Relaxed structures: TiNbCuRuAl4

A uniaxial stress strained TiNbCuRuAl4 along [100]. Positive strain is tensile. The atoms and the rest of the lattice relaxed, so that the only stress is the imposed one.

TiNbCuRuAl4 (P-4m2), relaxed in PBE (VASP):
{"group": "P-4m2", "cell": {"a": 3.887, "c": 16.126}, "sites": [["Al", "1a", 0, 0, 0], ["Al", "1d", 0, 0, 0.5], ["Al", "2f", 0.5, 0.5, 0.2534], ["Al", "2g", 0, 0.5, 0.127], ["Al", "2g", 0, 0.5, 0.6218], ["Cu", "2g", 0, 0.5, 0.8714], ["Nb", "2e", 0, 0, 0.2584], ["Ru", "2g", 0, 0.5, 0.3854], ["Ti", "1b", 0.5, 0.5, 0], ["Ti", "1c", 0.5, 0.5, 0.5]]}

TiNbCuRuAl4 (P-4m2), -1.5% uniaxial strain along [100], relaxed in PBE (VASP):
{"group": "Pmm2", "cell": {"a": 3.829, "b": 3.91, "c": 16.227}, "sites": [["Al", "1a", 0, 0, 0.2516], ["Al", "1a", 0, 0, 0.7502], ["Al", "1b", 0, 0.5, 0.3768], ["Al", "1b", 0, 0.5, 0.8722], ["Al", "1c", 0.5, 0, 0.1229], ["Al", "1c", 0.5, 0, 0.6279], ["Al", "1d", 0.5, 0.5, 0.5041], ["Al", "1d", 0.5, 0.5, 0.9978], ["Cu", "1b", 0, 0.5, 0.1212], ["Cu", "1c", 0.5, 0, 0.3776], ["Nb", "1a", 0, 0, 0.5073], ["Nb", "1a", 0, 0, 0.9914], ["Ru", "1b", 0, 0.5, 0.6356], ["Ru", "1c", 0.5, 0, 0.8651], ["Ti", "1d", 0.5, 0.5, 0.2488], ["Ti", "1d", 0.5, 0.5, 0.7495]]}

TiNbCuRuAl4 (P-4m2), +1.5% uniaxial strain along [100], relaxed in PBE (VASP):
{"group": "Pmm2", "cell": {"a": 3.865, "b": 3.945, "c": 16.041}, "sites": [["Al", "1a", 0, 0, 0.2502], ["Al", "1a", 0, 0, 0.7516], ["Al", "1b", 0, 0.5, 0.3716], ["Al", "1b", 0, 0.5, 0.8769], ["Al", "1c", 0.5, 0, 0.1285], ["Al", "1c", 0.5, 0, 0.6228], ["Al", "1d", 0.5, 0.5, 0.0044], ["Al", "1d", 0.5, 0.5, 0.4974], ["Cu", "1b", 0, 0.5, 0.6205], ["Cu", "1c", 0.5, 0, 0.8784], ["Nb", "1a", 0, 0, 0.0081], ["Nb", "1a", 0, 0, 0.4906], ["Ru", "1b", 0, 0.5, 0.1357], ["Ru", "1c", 0.5, 0, 0.3649], ["Ti", "1d", 0.5, 0.5, 0.2495], ["Ti", "1d", 0.5, 0.5, 0.7488]]}

TiNbCuRuAl4 (P-4m2), +3% uniaxial strain along [100], relaxed in PBE (VASP):
{"group": "Pmm2", "cell": {"a": 3.843, "b": 4.004, "c": 15.972}, "sites": [["Al", "1a", 0, 0, 0.2504], ["Al", "1a", 0, 0, 0.7532], ["Al", "1b", 0, 0.5, 0.3715], ["Al", "1b", 0, 0.5, 0.8768], ["Al", "1c", 0.5, 0, 0.1288], ["Al", "1c", 0.5, 0, 0.6227], ["Al", "1d", 0.5, 0.5, 0.0055], ["Al", "1d", 0.5, 0.5, 0.498], ["Cu", "1b", 0, 0.5, 0.6197], ["Cu", "1c", 0.5, 0, 0.8783], ["Nb", "1a", 0, 0, 0.0077], ["Nb", "1a", 0, 0, 0.4898], ["Ru", "1b", 0, 0.5, 0.1359], ["Ru", "1c", 0.5, 0, 0.3651], ["Ti", "1d", 0.5, 0.5, 0.2489], ["Ti", "1d", 0.5, 0.5, 0.7476]]}

TiNbCuRuAl4 (P-4m2), +3% uniaxial strain along [100], other dimensions held, relaxed in PBE (VASP):
{"group": "Pmm2", "cell": {"a": 3.887, "b": 4.004, "c": 16.127}, "sites": [["Al", "1a", 0, 0, 0.2503], ["Al", "1a", 0, 0, 0.7525], ["Al", "1b", 0, 0.5, 0.3711], ["Al", "1b", 0, 0.5, 0.8775], ["Al", "1c", 0.5, 0, 0.129], ["Al", "1c", 0.5, 0, 0.6222], ["Al", "1d", 0.5, 0.5, 0.0059], ["Al", "1d", 0.5, 0.5, 0.4966], ["Cu", "1b", 0, 0.5, 0.6191], ["Cu", "1c", 0.5, 0, 0.8792], ["Nb", "1a", 0, 0, 0.009], ["Nb", "1a", 0, 0, 0.4892], ["Ru", "1b", 0, 0.5, 0.1365], ["Ru", "1c", 0.5, 0, 0.3644], ["Ti", "1d", 0.5, 0.5, 0.2492], ["Ti", "1d", 0.5, 0.5, 0.7483]]}
